Relaxed structures: IrB

One point defect at a time was put into IrB: B vacancy; Ir vacancy; H interstitial. The perfect cell has 32 atoms. Its lattice was held, and the atoms relaxed.

IrB (P63/mmc), relaxed in r2SCAN (VASP):
{"group": "P6_3/mmc", "cell": {"a": 3.486, "c": 3.984}, "sites": [["B", "2a", 0, 0, 0], ["Ir", "2c", "1/3", "2/3", 0.25]]}

IrB (P63/mmc), relaxed in PBEsol (VASP):
{"group": "P6_3/mmc", "cell": {"a": 3.488, "c": 3.925}, "sites": [["B", "2a", 0, 0, 0], ["Ir", "2c", "1/3", "2/3", 0.25]]}

A neutral B vacancy in IrB (P63/mmc), 32-atom cell, relaxed in r2SCAN (VASP):
{"group": "P-3m1", "cell": {"a": 6.973, "c": 7.969}, "sites": [["B", "1b", 0, 0, 0.5], ["B", "2c", 0, 0, 0.2091], ["B", "3e", 0, 0.5, 0], ["B", "3f", 0, 0.5, 0.5], ["B", "6i", 0.0003, 0.5002, 0.249], ["Ir", "2d", "1/3", "2/3", 0.3781], ["Ir", "2d", "1/3", "2/3", 0.8741], ["Ir", "6i", 0.1657, 0.3314, 0.6248], ["Ir", "6i", 0.1681, 0.3362, 0.1273]]}

A neutral B vacancy in IrB (P63/mmc), 32-atom cell, relaxed in PBEsol (VASP):
{"group": "P-3m1", "cell": {"a": 6.976, "c": 7.85}, "sites": [["B", "1b", 0, 0, 0.5], ["B", "2c", 0, 0, 0.2082], ["B", "3e", 0, 0.5, 0], ["B", "3f", 0, 0.5, 0.5], ["B", "6i", 0.0003, 0.5001, 0.2493], ["Ir", "2d", "1/3", "2/3", 0.3778], ["Ir", "2d", "1/3", "2/3", 0.8739], ["Ir", "6i", 0.1655, 0.3311, 0.625], ["Ir", "6i", 0.168, 0.336, 0.1269]]}

A neutral Ir vacancy in IrB (P63/mmc), 32-atom cell, relaxed in r2SCAN (VASP):
{"group": "P-6m2", "cell": {"a": 6.973, "c": 7.969}, "sites": [["B", "2h", "1/3", "2/3", 0.1274], ["B", "2h", "1/3", "2/3", 0.3769], ["B", "6n", 0.3311, 0.1656, 0.3744], ["B", "6n", 0.3406, 0.1703, 0.1288], ["Ir", "1b", 0, 0, 0.5], ["Ir", "2i", "2/3", "1/3", 0.2457], ["Ir", "3j", 0.5009, 0.0018, 0], ["Ir", "3k", 0.5011, 0.0022, 0.5], ["Ir", "6n", 0.165, 0.3299, 0.2475]]}

A neutral Ir vacancy in IrB (P63/mmc), 32-atom cell, relaxed in PBEsol (VASP):
{"group": "P-6m2", "cell": {"a": 6.976, "c": 7.85}, "sites": [["B", "2h", "1/3", "2/3", 0.1273], ["B", "2h", "1/3", "2/3", 0.3769], ["B", "6n", 0.3312, 0.1656, 0.3741], ["B", "6n", 0.3396, 0.1698, 0.1277], ["Ir", "1b", 0, 0, 0.5], ["Ir", "2i", "2/3", "1/3", 0.2457], ["Ir", "3j", 0.5008, 0.0017, 0], ["Ir", "3k", 0.5012, 0.0024, 0.5], ["Ir", "6n", 0.1653, 0.3306, 0.2479]]}

A neutral H interstitial in IrB (P63/mmc), 32-atom cell, relaxed in r2SCAN (VASP):
{"group": "P-6m2", "cell": {"a": 6.973, "c": 7.969}, "sites": [["B", "2i", "2/3", "1/3", 0.1282], ["B", "2i", "2/3", "1/3", 0.3763], ["B", "6n", 0.1671, 0.3341, 0.3762], ["B", "6n", 0.1698, 0.3395, 0.1275], ["H", "1a", 0, 0, 0], ["Ir", "1c", "1/3", "2/3", 0], ["Ir", "1d", "1/3", "2/3", 0.5], ["Ir", "2g", 0, 0, 0.2433], ["Ir", "3j", 0.3379, 0.1689, 0], ["Ir", "3k", 0.332, 0.166, 0.5], ["Ir", "6n", 0.0001, 0.5, 0.2507]]}

A neutral H interstitial in IrB (P63/mmc), 32-atom cell, relaxed in PBEsol (VASP):
{"group": "P-6m2", "cell": {"a": 6.976, "c": 7.85}, "sites": [["B", "2i", "2/3", "1/3", 0.1284], ["B", "2i", "2/3", "1/3", 0.3763], ["B", "6n", 0.167, 0.3341, 0.376], ["B", "6n", 0.1694, 0.3389, 0.1268], ["H", "1a", 0, 0, 0], ["Ir", "1c", "1/3", "2/3", 0], ["Ir", "1d", "1/3", "2/3", 0.5], ["Ir", "2g", 0, 0, 0.2442], ["Ir", "3j", 0.3387, 0.1693, 0], ["Ir", "3k", 0.3322, 0.1661, 0.5], ["Ir", "6n", 0.0002, 0.5001, 0.2507]]}
